Relaxed structures: Y2SiSe

One point defect at a time was put into Y2SiSe: Si vacancy; B interstitial. The perfect cell has 32 atoms. Its lattice was held, and the atoms relaxed.

Y2SiSe (P4/mmm), relaxed in PBEsol:
{"group": "P4/mmm", "cell": {"a": 4.052, "c": 5.717}, "sites": [["Se", "1c", 0.5, 0.5, 0], ["Si", "1b", 0, 0, 0.5], ["Y", "1a", 0, 0, 0], ["Y", "1d", 0.5, 0.5, 0.5]]}

A neutral Si vacancy in Y2SiSe (P4/mmm), 32-atom cell, relaxed in PBEsol:
{"group": "I4/mmm", "cell": {"a": 11.461, "c": 11.434}, "sites": [["Se", "16n", 0, 0.2482, 0.2513], ["Si", "2a", 0, 0, 0], ["Si", "4c", 0, 0.5, 0], ["Si", "8h", 0.2491, 0.2491, 0.5], ["Y", "4d", 0, 0.5, 0.25], ["Y", "4e", 0, 0, 0.241], ["Y", "8f", 0.25, 0.25, 0.25], ["Y", "8i", 0, 0.2506, 0], ["Y", "8j", 0, 0.2554, 0.5]]}

A neutral B interstitial in Y2SiSe (P4/mmm), 32-atom cell, relaxed in PBEsol:
{"group": "Fmm2", "cell": {"a": 16.209, "b": 16.209, "c": 11.434}, "sites": [["B", "4a", 0, 0, 0.3044], ["Se", "8d", 0.1244, 0, 0.6226], ["Se", "8d", 0.1336, 0, 0.1191], ["Se", "16e", 0.1224, 0.2485, 0.1218], ["Si", "8c", 0, 0.1125, 0.3733], ["Si", "8c", 0, 0.1265, 0.8749], ["Si", "16e", 0.2451, 0.1301, 0.8719], ["Y", "8c", 0, 0.1165, 0.1267], ["Y", "8c", 0, 0.1252, 0.6299], ["Y", "8d", 0.1233, 0, 0.8733], ["Y", "8d", 0.1432, 0, 0.3751], ["Y", "16e", 0.123, 0.2461, 0.3718], ["Y", "16e", 0.2488, 0.1272, 0.6235]]}
